Relaxed structures: WTi3CN3

A uniaxial stress strained WTi3CN3 along [11-20]. Positive strain is tensile. The atoms and the rest of the lattice relaxed, so that the only stress is the imposed one.

WTi3CN3 (P3m1), relaxed in PBE (VASP):
{"group": "P3m1", "cell": {"a": 2.931, "c": 10.965}, "sites": [["C", "1a", 0, 0, 0.8775], ["N", "1a", 0, 0, 0.6221], ["N", "1c", "2/3", "1/3", 0.1287], ["N", "1c", "2/3", "1/3", 0.3719], ["Ti", "1b", "1/3", "2/3", 0.5065], ["Ti", "1b", "1/3", "2/3", 0.7514], ["Ti", "1b", "1/3", "2/3", 0.992], ["W", "1b", "1/3", "2/3", 0.25]]}

WTi3CN3 (P3m1), +0.5% uniaxial strain along [11-20], relaxed in PBE (VASP):
{"group": "Cm", "cell": {"a": 5.071, "b": 2.946, "c": 10.956, "beta": 90.01}, "sites": [["C", "2a", 0.4994, 0.5, 0.8776], ["N", "2a", 0.167, 0.5, 0.1288], ["N", "2a", 0.1671, 0.5, 0.3719], ["N", "2a", 0.4994, 0.5, 0.622], ["Ti", "2a", 0.3332, 0, 0.7514], ["Ti", "2a", 0.3334, 0, 0.5065], ["Ti", "2a", 0.3335, 0, 0.9919], ["W", "2a", 0.3336, 0, 0.25]]}

WTi3CN3 (P3m1), +1% uniaxial strain along [11-20], relaxed in PBE (VASP):
{"group": "Cm", "cell": {"a": 5.066, "b": 2.96, "c": 10.946, "beta": 90.02}, "sites": [["C", "2a", 0.4989, 0.5, 0.8776], ["N", "2a", 0.1674, 0.5, 0.1288], ["N", "2a", 0.1675, 0.5, 0.3719], ["N", "2a", 0.4989, 0.5, 0.6219], ["Ti", "2a", 0.333, 0, 0.7514], ["Ti", "2a", 0.3334, 0, 0.5065], ["Ti", "2a", 0.3337, 0, 0.9919], ["W", "2a", 0.3339, 0, 0.25]]}

WTi3CN3 (P3m1), +1.5% uniaxial strain along [11-20], relaxed in PBE (VASP):
{"group": "Cm", "cell": {"a": 5.061, "b": 2.975, "c": 10.936, "beta": 90.03}, "sites": [["C", "2a", 0.4984, 0.5, 0.8777], ["N", "2a", 0.1678, 0.5, 0.1288], ["N", "2a", 0.1678, 0.5, 0.3719], ["N", "2a", 0.4983, 0.5, 0.6217], ["Ti", "2a", 0.3327, 0, 0.7514], ["Ti", "2a", 0.3334, 0, 0.5065], ["Ti", "2a", 0.334, 0, 0.9919], ["W", "2a", 0.3342, 0, 0.25]]}

WTi3CN3 (P3m1), +1.5% uniaxial strain along [11-20], other dimensions held, relaxed in PBE (VASP):
{"group": "Cm", "cell": {"a": 5.077, "b": 2.975, "c": 10.965, "beta": 90.0}, "sites": [["C", "2a", 0.4987, 0.5, 0.8778], ["N", "2a", 0.1675, 0.5, 0.3717], ["N", "2a", 0.1676, 0.5, 0.129], ["N", "2a", 0.4985, 0.5, 0.6217], ["Ti", "2a", 0.3328, 0, 0.7515], ["Ti", "2a", 0.3334, 0, 0.5066], ["Ti", "2a", 0.3341, 0, 0.9918], ["W", "2a", 0.334, 0, 0.25]]}
